Relaxed structures: ScPb2NbO6

A uniaxial stress strained ScPb2NbO6 along [010]. Positive strain is tensile. Indices refer to the conventional cell of the ordered crystal (Pmm2). On the tetragonal axes of the simpler crystal in which Sc and Nb aren't told apart, [010] is of the type <100>. The atoms and the rest of the lattice relaxed, so that the only stress is the imposed one.

ScPb2NbO6 (Pmm2), unstable to distortion according to a learned potential, relaxed in r2SCAN (VASP):
{"group": "Pmm2", "cell": {"a": 4.018, "b": 8.089, "c": 4.284}, "sites": [["Nb", "1d", 0.5, 0.5, 0.4242], ["O", "1a", 0, 0, 0.5128], ["O", "1b", 0, 0.5, 0.4979], ["O", "1c", 0.5, 0, 0.9673], ["O", "1d", 0.5, 0.5, 0.0007], ["O", "2h", 0.5, 0.2623, 0.5132], ["Pb", "2g", 0, 0.2234, 0.8778], ["Sc", "1c", 0.5, 0, 0.4347]]}

ScPb2NbO6 (Pmm2), +0.5% uniaxial strain along [010], relaxed in r2SCAN (VASP):
{"group": "Pmm2", "cell": {"a": 4.016, "b": 8.128, "c": 4.271}, "sites": [["Nb", "1d", 0.5, 0.5, 0.4256], ["O", "1a", 0, 0, 0.5125], ["O", "1b", 0, 0.5, 0.499], ["O", "1c", 0.5, 0, 0.9666], ["O", "1d", 0.5, 0.5, 0.0006], ["O", "2h", 0.5, 0.2625, 0.5121], ["Pb", "2g", 0, 0.2232, 0.8779], ["Sc", "1c", 0.5, 0, 0.4353]]}

ScPb2NbO6 (Pmm2), +0.5% uniaxial strain along [010], relaxed in PBEsol (Quantum ESPRESSO):
{"group": "Pmm2", "cell": {"a": 3.997, "b": 8.096, "c": 4.221}, "sites": [["Nb", "1d", 0.5, 0.5, 0.4281], ["O", "1a", 0, 0, 0.5096], ["O", "1b", 0, 0.5, 0.5002], ["O", "1c", 0.5, 0, 0.9652], ["O", "1d", 0.5, 0.5, 0.996], ["O", "2h", 0.5, 0.2614, 0.5109], ["Pb", "2g", 0, 0.2227, 0.8811], ["Sc", "1c", 0.5, 0, 0.4365]]}

ScPb2NbO6 (Pmm2), +1% uniaxial strain along [010], relaxed in r2SCAN (VASP):
{"group": "Pmm2", "cell": {"a": 4.014, "b": 8.169, "c": 4.259}, "sites": [["Nb", "1d", 0.5, 0.5, 0.427], ["O", "1a", 0, 0, 0.5121], ["O", "1b", 0, 0.5, 0.5001], ["O", "1c", 0.5, 0, 0.9659], ["O", "1d", 0.5, 0.5, 0.0006], ["O", "2h", 0.5, 0.2627, 0.5111], ["Pb", "2g", 0, 0.2229, 0.8779], ["Sc", "1c", 0.5, 0, 0.4359]]}

ScPb2NbO6 (Pmm2), +1% uniaxial strain along [010], relaxed in PBEsol (Quantum ESPRESSO):
{"group": "Pmm2", "cell": {"a": 3.994, "b": 8.136, "c": 4.209}, "sites": [["Nb", "1d", 0.5, 0.5, 0.4296], ["O", "1a", 0, 0, 0.5093], ["O", "1b", 0, 0.5, 0.5013], ["O", "1c", 0.5, 0, 0.9646], ["O", "1d", 0.5, 0.5, 0.996], ["O", "2h", 0.5, 0.2616, 0.5098], ["Pb", "2g", 0, 0.2224, 0.8811], ["Sc", "1c", 0.5, 0, 0.437]]}

ScPb2NbO6 (Pmm2), +1.5% uniaxial strain along [010], relaxed in r2SCAN (VASP):
{"group": "Pmm2", "cell": {"a": 4.011, "b": 8.209, "c": 4.247}, "sites": [["Nb", "1d", 0.5, 0.5, 0.4283], ["O", "1a", 0, 0, 0.5118], ["O", "1b", 0, 0.5, 0.5012], ["O", "1c", 0.5, 0, 0.9653], ["O", "1d", 0.5, 0.5, 0.0007], ["O", "2h", 0.5, 0.263, 0.5103], ["Pb", "2g", 0, 0.2226, 0.8777], ["Sc", "1c", 0.5, 0, 0.4363]]}

ScPb2NbO6 (Pmm2), +1.5% uniaxial strain along [010], relaxed in PBEsol (Quantum ESPRESSO):
{"group": "Pmm2", "cell": {"a": 3.992, "b": 8.176, "c": 4.199}, "sites": [["Nb", "1d", 0.5, 0.5, 0.4309], ["O", "1a", 0, 0, 0.5091], ["O", "1b", 0, 0.5, 0.5024], ["O", "1c", 0.5, 0, 0.964], ["O", "1d", 0.5, 0.5, 0.9963], ["O", "2h", 0.5, 0.2619, 0.509], ["Pb", "2g", 0, 0.2222, 0.8808], ["Sc", "1c", 0.5, 0, 0.4373]]}

ScPb2NbO6 (Pmm2), +1.5% uniaxial strain along [010], other dimensions held, relaxed in r2SCAN (VASP):
{"group": "Pmm2", "cell": {"a": 4.018, "b": 8.209, "c": 4.285}, "sites": [["Nb", "1d", 0.5, 0.5, 0.4272], ["O", "1a", 0, 0, 0.513], ["O", "1b", 0, 0.5, 0.5016], ["O", "1c", 0.5, 0, 0.9668], ["O", "1d", 0.5, 0.5, 0.0045], ["O", "2h", 0.5, 0.2631, 0.5117], ["Pb", "2g", 0, 0.2226, 0.8744], ["Sc", "1c", 0.5, 0, 0.4342]]}

ScPb2NbO6 (Pmm2), +1.5% uniaxial strain along [010], other dimensions held, relaxed in PBEsol (Quantum ESPRESSO):
{"group": "Pmm2", "cell": {"a": 3.999, "b": 8.176, "c": 4.233}, "sites": [["Nb", "1d", 0.5, 0.5, 0.4299], ["O", "1a", 0, 0, 0.5101], ["O", "1b", 0, 0.5, 0.5031], ["O", "1c", 0.5, 0, 0.9653], ["O", "1d", 0.5, 0.5, 0.9999], ["O", "2h", 0.5, 0.262, 0.5105], ["Pb", "2g", 0, 0.2222, 0.8775], ["Sc", "1c", 0.5, 0, 0.4354]]}
